Relaxed structures: Ba2WO5

Biaxial strain was applied to Ba2WO5 in the (001) plane. Positive strain is tensile. The atoms and the rest of the lattice relaxed, so that the only stress is the imposed one.

Ba2WO5 (Pnma), +0.5% biaxial strain in the (001) plane, relaxed in HSE06 (VASP):
{"group": "Pnma", "cell": {"a": 7.481, "b": 5.756, "c": 11.473}, "sites": [["Ba", "4c", 0.0234, 0.25, 0.7859], ["Ba", "4c", 0.1813, 0.75, 0.5847], ["O", "4a", 0, 0, 0], ["O", "4c", 0.0303, 0.75, 0.8049], ["O", "4c", 0.2295, 0.25, 0.593], ["O", "8d", 0.1777, 0.0113, 0.3877], ["W", "4c", 0.1782, 0.75, 0.9353]]}

Ba2WO5 (Pnma), +0.5% biaxial strain in the (001) plane, relaxed in PBEsol (VASP):
{"group": "Pnma", "cell": {"a": 7.398, "b": 5.72, "c": 11.406}, "sites": [["Ba", "4c", 0.0227, 0.25, 0.7853], ["Ba", "4c", 0.1781, 0.75, 0.5841], ["O", "4a", 0, 0, 0], ["O", "4c", 0.0265, 0.75, 0.803], ["O", "4c", 0.2257, 0.25, 0.5933], ["O", "8d", 0.1744, 0.008, 0.3857], ["W", "4c", 0.1784, 0.75, 0.9345]]}

Ba2WO5 (Pnma), +0.5% biaxial strain in the (001) plane, relaxed in r2SCAN (VASP):
{"group": "Pnma", "cell": {"a": 7.461, "b": 5.766, "c": 11.502}, "sites": [["Ba", "4c", 0.0216, 0.25, 0.7849], ["Ba", "4c", 0.1776, 0.75, 0.5843], ["O", "4a", 0, 0, 0], ["O", "4c", 0.0269, 0.75, 0.8042], ["O", "4c", 0.2257, 0.25, 0.5917], ["O", "8d", 0.1771, 0.0102, 0.3856], ["W", "4c", 0.1775, 0.75, 0.9344]]}

Ba2WO5 (Pnma), +1% biaxial strain in the (001) plane, relaxed in HSE06 (VASP):
{"group": "Pnma", "cell": {"a": 7.518, "b": 5.785, "c": 11.428}, "sites": [["Ba", "4c", 0.0238, 0.25, 0.7858], ["Ba", "4c", 0.1843, 0.75, 0.5848], ["O", "4a", 0, 0, 0], ["O", "4c", 0.0311, 0.75, 0.8044], ["O", "4c", 0.2309, 0.25, 0.5936], ["O", "8d", 0.1786, 0.0121, 0.3877], ["W", "4c", 0.1784, 0.75, 0.9352]]}

Ba2WO5 (Pnma), +1% biaxial strain in the (001) plane, relaxed in PBEsol (VASP):
{"group": "Pnma", "cell": {"a": 7.435, "b": 5.748, "c": 11.362}, "sites": [["Ba", "4c", 0.023, 0.25, 0.7852], ["Ba", "4c", 0.1806, 0.75, 0.5842], ["O", "4a", 0, 0, 0], ["O", "4c", 0.0273, 0.75, 0.8024], ["O", "4c", 0.227, 0.25, 0.5939], ["O", "8d", 0.1753, 0.0088, 0.3857], ["W", "4c", 0.1785, 0.75, 0.9343]]}

Ba2WO5 (Pnma), +1% biaxial strain in the (001) plane, relaxed in r2SCAN (VASP):
{"group": "Pnma", "cell": {"a": 7.498, "b": 5.795, "c": 11.459}, "sites": [["Ba", "4c", 0.022, 0.25, 0.7848], ["Ba", "4c", 0.18, 0.75, 0.5845], ["O", "4a", 0, 0, 0], ["O", "4c", 0.0277, 0.75, 0.8038], ["O", "4c", 0.227, 0.25, 0.5923], ["O", "8d", 0.1778, 0.011, 0.3856], ["W", "4c", 0.1776, 0.75, 0.9343]]}

Ba2WO5 (Pnma), +1.5% biaxial strain in the (001) plane, relaxed in HSE06 (VASP):
{"group": "Pnma", "cell": {"a": 7.555, "b": 5.813, "c": 11.383}, "sites": [["Ba", "4c", 0.0242, 0.25, 0.7856], ["Ba", "4c", 0.1878, 0.75, 0.5851], ["O", "4a", 0, 0, 0], ["O", "4c", 0.0318, 0.75, 0.8039], ["O", "4c", 0.2323, 0.25, 0.5941], ["O", "8d", 0.1796, 0.0127, 0.3876], ["W", "4c", 0.1786, 0.75, 0.935]]}

Ba2WO5 (Pnma), +1.5% biaxial strain in the (001) plane, relaxed in PBEsol (VASP):
{"group": "Pnma", "cell": {"a": 7.472, "b": 5.777, "c": 11.317}, "sites": [["Ba", "4c", 0.0232, 0.25, 0.7851], ["Ba", "4c", 0.1835, 0.75, 0.5843], ["O", "4a", 0, 0, 0], ["O", "4c", 0.028, 0.75, 0.8019], ["O", "4c", 0.2283, 0.25, 0.5944], ["O", "8d", 0.1763, 0.0095, 0.3856], ["W", "4c", 0.1786, 0.75, 0.9342]]}

Ba2WO5 (Pnma), +1.5% biaxial strain in the (001) plane, relaxed in r2SCAN (VASP):
{"group": "Pnma", "cell": {"a": 7.535, "b": 5.824, "c": 11.415}, "sites": [["Ba", "4c", 0.0224, 0.25, 0.7847], ["Ba", "4c", 0.1828, 0.75, 0.5846], ["O", "4a", 0, 0, 0], ["O", "4c", 0.0285, 0.75, 0.8033], ["O", "4c", 0.2284, 0.25, 0.5929], ["O", "8d", 0.1787, 0.0118, 0.3856], ["W", "4c", 0.1778, 0.75, 0.9342]]}

Ba2WO5 (Pnma), +1.5% biaxial strain in the (001) plane, other dimensions held, relaxed in HSE06 (VASP):
{"group": "Pnma", "cell": {"a": 7.555, "b": 5.813, "c": 11.514}, "sites": [["Ba", "4c", 0.0262, 0.25, 0.7872], ["Ba", "4c", 0.186, 0.75, 0.585], ["O", "4a", 0, 0, 0], ["O", "4c", 0.0331, 0.75, 0.8056], ["O", "4c", 0.2335, 0.25, 0.5943], ["O", "8d", 0.1788, 0.0131, 0.3895], ["W", "4c", 0.1786, 0.75, 0.9362]]}

Ba2WO5 (Pnma), +1.5% biaxial strain in the (001) plane, other dimensions held, relaxed in PBEsol (VASP):
{"group": "Pnma", "cell": {"a": 7.472, "b": 5.777, "c": 11.45}, "sites": [["Ba", "4c", 0.0248, 0.25, 0.7862], ["Ba", "4c", 0.1812, 0.75, 0.5842], ["O", "4a", 0, 0, 0], ["O", "4c", 0.0294, 0.75, 0.8036], ["O", "4c", 0.2294, 0.25, 0.5946], ["O", "8d", 0.1755, 0.0099, 0.3876], ["W", "4c", 0.1785, 0.75, 0.9354]]}

Ba2WO5 (Pnma), +1.5% biaxial strain in the (001) plane, other dimensions held, relaxed in r2SCAN (VASP):
{"group": "Pnma", "cell": {"a": 7.535, "b": 5.824, "c": 11.547}, "sites": [["Ba", "4c", 0.0237, 0.25, 0.7858], ["Ba", "4c", 0.181, 0.75, 0.5845], ["O", "4a", 0, 0, 0], ["O", "4c", 0.0297, 0.75, 0.8049], ["O", "4c", 0.2294, 0.25, 0.5929], ["O", "8d", 0.178, 0.0121, 0.3873], ["W", "4c", 0.1777, 0.75, 0.9353]]}
